Relaxed structures from a DFT study of Ge (Fd-3m) with Al on 1.85% of the Ge sites (8.1×10²⁰ cm⁻³); periodic array of neutral dopants, at the undoped r2SCAN lattice

They can include metastable forms, forms that only their symmetry keeps from distorting, and reference structures, such as a clean host or a free molecule. Many lattices were held, and may come from another functional.

A doped cell (AlGe53), relaxed in r2SCAN on the undoped crystal's lattice:
{"group": "F-43m", "cell": {"a": 17.029}, "sites": [["Al", "4c", 0.25, 0.25, 0.25], ["Ge", "4a", 0, 0, 0], ["Ge", "16e", 0.0832, 0.0832, 0.5832], ["Ge", "16e", 0.0835, 0.0835, 0.9165], ["Ge", "16e", 0.1667, 0.1667, 0.6667], ["Ge", "16e", 0.1671, 0.1671, 0.3329], ["Ge", "24f", 0, 0, 0.3329], ["Ge", "24g", 0.083, 0.25, 0.75], ["Ge", "48h", 0.0005, 0.1666, 0.1666], ["Ge", "48h", 0.0835, 0.0835, 0.2511]]}
